Relaxed structures: Ni2MnSn

In Ni2MnSn, every Mn atom was replaced by Mg, Cu or Re. Each began in the structure of Ni2MnSn, and the atoms and the lattice relaxed within its symmetry.

Ni2ReSn (Fm-3m), held on the lattice of Ni2MnSn, spin-polarized, relaxed in PBEsol:
{"group": "Fm-3m", "cell": {"a": 5.961}, "sites": [["Ni", "8c", 0.25, 0.25, 0.25], ["Re", "4a", 0, 0, 0], ["Sn", "4b", 0, 0, 0.5]]}
